Relaxed structures: Al4SbP3

A uniaxial stress strained Al4SbP3 along [001]. Positive strain is tensile. The atoms and the rest of the lattice relaxed, so that the only stress is the imposed one.

Al4SbP3 (P-43m), relaxed in AM05 (VASP):
{"group": "P-43m", "cell": {"a": 5.647}, "sites": [["Al", "4e", 0.2635, 0.2635, 0.2635], ["P", "3c", 0, 0.5, 0.5], ["Sb", "1a", 0, 0, 0]]}

Al4SbP3 (P-43m), relaxed in PBE (SIESTA):
{"group": "P-43m", "cell": {"a": 5.712}, "sites": [["Al", "4e", 0.2632, 0.2632, 0.2632], ["P", "3c", 0, 0.5, 0.5], ["Sb", "1a", 0, 0, 0]]}

Al4SbP3 (P-43m), -1% uniaxial strain along [001], relaxed in PBEsol (ABINIT):
{"group": "P-42m", "cell": {"a": 5.663, "c": 5.587}, "sites": [["Al", "4n", 0.2632, 0.2632, 0.7633], ["P", "1b", 0.5, 0.5, 0.5], ["P", "2e", 0, 0.5, 0], ["Sb", "1c", 0, 0, 0.5]]}

Al4SbP3 (P-43m), -1% uniaxial strain along [001], relaxed in AM05 (VASP):
{"group": "P-42m", "cell": {"a": 5.666, "c": 5.591}, "sites": [["Al", "4n", 0.2635, 0.2635, 0.7637], ["P", "1b", 0.5, 0.5, 0.5], ["P", "2e", 0, 0.5, 0], ["Sb", "1c", 0, 0, 0.5]]}

Al4SbP3 (P-43m), +1% uniaxial strain along [001], relaxed in PBEsol (ABINIT):
{"group": "P-42m", "cell": {"a": 5.625, "c": 5.7}, "sites": [["Al", "4n", 0.2632, 0.2632, 0.763], ["P", "1b", 0.5, 0.5, 0.5], ["P", "2e", 0, 0.5, 0], ["Sb", "1c", 0, 0, 0.5]]}

Al4SbP3 (P-43m), +1% uniaxial strain along [001], relaxed in AM05 (VASP):
{"group": "P-42m", "cell": {"a": 5.629, "c": 5.704}, "sites": [["Al", "4n", 0.2635, 0.2635, 0.7634], ["P", "1b", 0.5, 0.5, 0.5], ["P", "2e", 0, 0.5, 0], ["Sb", "1c", 0, 0, 0.5]]}

Al4SbP3 (P-43m), +2% uniaxial strain along [001], relaxed in PBEsol (ABINIT):
{"group": "P-42m", "cell": {"a": 5.607, "c": 5.756}, "sites": [["Al", "4n", 0.2632, 0.2632, 0.7629], ["P", "1b", 0.5, 0.5, 0.5], ["P", "2e", 0, 0.5, 0], ["Sb", "1c", 0, 0, 0.5]]}

Al4SbP3 (P-43m), +2% uniaxial strain along [001], relaxed in AM05 (VASP):
{"group": "P-42m", "cell": {"a": 5.611, "c": 5.76}, "sites": [["Al", "4n", 0.2636, 0.2636, 0.7632], ["P", "1b", 0.5, 0.5, 0.5], ["P", "2e", 0, 0.5, 0], ["Sb", "1c", 0, 0, 0.5]]}

Al4SbP3 (P-43m), +2% uniaxial strain along [001], relaxed in r2SCAN (VASP):
{"group": "P-42m", "cell": {"a": 5.612, "c": 5.76}, "sites": [["Al", "4n", 0.2633, 0.2633, 0.763], ["P", "1b", 0.5, 0.5, 0.5], ["P", "2e", 0, 0.5, 0], ["Sb", "1c", 0, 0, 0.5]]}

Al4SbP3 (P-43m), +2% uniaxial strain along [001], relaxed in PBE (SIESTA):
{"group": "P-42m", "cell": {"a": 5.676, "c": 5.826}, "sites": [["Al", "4n", 0.2632, 0.2632, 0.7629], ["P", "1b", 0.5, 0.5, 0.5], ["P", "2e", 0, 0.5, 0], ["Sb", "1c", 0, 0, 0.5]]}

Al4SbP3 (P-43m), +2% uniaxial strain along [001], other dimensions held, relaxed in PBEsol (ABINIT):
{"group": "P-42m", "cell": {"a": 5.644, "c": 5.756}, "sites": [["Al", "4n", 0.2631, 0.2631, 0.7628], ["P", "1b", 0.5, 0.5, 0.5], ["P", "2e", 0, 0.5, 0], ["Sb", "1c", 0, 0, 0.5]]}

Al4SbP3 (P-43m), +2% uniaxial strain along [001], other dimensions held, relaxed in AM05 (VASP):
{"group": "P-42m", "cell": {"a": 5.647, "c": 5.76}, "sites": [["Al", "4n", 0.2634, 0.2634, 0.7631], ["P", "1b", 0.5, 0.5, 0.5], ["P", "2e", 0, 0.5, 0], ["Sb", "1c", 0, 0, 0.5]]}
